Relaxed structures: Zn

In pure Zn, every Zn atom was replaced by Cu or Gd. Each began in the structure of Zn, and the atoms and the lattice relaxed within its symmetry.

Zn (P63/mmc), relaxed in WC (GPAW):
{"group": "P6_3/mmc", "cell": {"a": 2.613, "c": 4.804}, "sites": [["Zn", "2c", "1/3", "2/3", 0.25]]}

Zn (P63/mmc), relaxed in MS2 (GPAW):
{"group": "P6_3/mmc", "cell": {"a": 2.605, "c": 4.748}, "sites": [["Zn", "2c", "1/3", "2/3", 0.25]]}

Zn (P63/mmc), relaxed in BLYP (SIESTA):
{"group": "P6_3/mmc", "cell": {"a": 2.648, "c": 4.955}, "sites": [["Zn", "2c", "1/3", "2/3", 0.25]]}

Cu (P63/mmc), relaxed in MS2 (GPAW):
{"group": "P6_3/mmc", "cell": {"a": 2.519, "c": 4.128}, "sites": [["Cu", "2c", "1/3", "2/3", 0.25]]}

Cu (P63/mmc), relaxed in BLYP (SIESTA):
{"group": "P6_3/mmc", "cell": {"a": 2.6, "c": 4.262}, "sites": [["Cu", "2c", "1/3", "2/3", 0.25]]}

Gd (P63/mmc), spin-polarized, relaxed in PBEsol (VASP):
{"group": "P6_3/mmc", "cell": {"a": 3.564, "c": 5.702}, "sites": [["Gd", "2c", "1/3", "2/3", 0.25]]}
